Crystal record: Sc2CoNiO6 (P21/c)

This crystal was derived from Sc2MnNiO6 (P21/c) by replacing Mn by Co.

Method
The geometry is from r2SCAN (VASP, 520 eV cutoff) under symmetry constraints. Single-point runs followed with the hybrid HSE06 (VASP). Values from PBEsol (VASP) follow a separate relaxation.

Computing times, on virtual CPUs of a shared Intel Xeon server
Method | k-points | One run
r2SCAN (VASP) | 8×6×5 | 2 h on 16 CPUs
PBEsol (VASP) | 8×6×5 | 4.8 min on 16 CPUs
HSE06 (VASP) | 3×3×2 | 91 min on 16 CPUs
One run is the wall time to compute the 20-atom cell from scratch, at fixed geometry with those k-points, plus any analysis of its bands, orbitals and charges, which differs between methods. Semilocal runs correct the energies, forces and stresses of HSE06 (VASP) for a coarse k-mesh, and a single run's time leaves them out.

The HSE06 k-mesh is coarse, which can put its gap about 0.05 eV off. The spins were started parallel, and another order may lie lower.

Structure
data_Sc2CoNiO6
_symmetry_space_group_name_H-M 'P21/c'
_symmetry_Int_Tables_number 14
_cell_length_a 4.87
_cell_length_b 5.231
_cell_length_c 8.834
_cell_angle_alpha 90
_cell_angle_beta 122.11
_cell_angle_gamma 90
loop_
_atom_site_label
_atom_site_fract_x
_atom_site_fract_y
_atom_site_fract_z
O1 0.8752 0.304 0.0653
O2 0.2372 0.3017 0.4265
O3 0.6064 0.4479 0.2399
Sc1 0.2158 0.5786 0.2457
Co1 0.5 0 0.5
Ni1 0 0 0

Stability
At 0 K, the machine-learned potential MACE-MPA-0 finds no imaginary vibration in a supercell of 80 atoms.

Properties
Band gap (eV): r2SCAN gives 0.28, HSE06 gives 1.64, PBEsol gives 0.00
Formation energy (eV/atom): r2SCAN gives −2.520, PBEsol gives −2.301
Spin moment per atom (μB): r2SCAN gives 0.10, HSE06 gives 0.10, PBEsol gives 0.10
Volume per atom (Å³): r2SCAN gives 9.53, PBEsol gives 9.35

The r2SCAN gap is so narrow that the bands may be crossed or inverted. PBEsol+DMFT in the program w2dynamics has no result, as it moved more charge than its fixed density allows.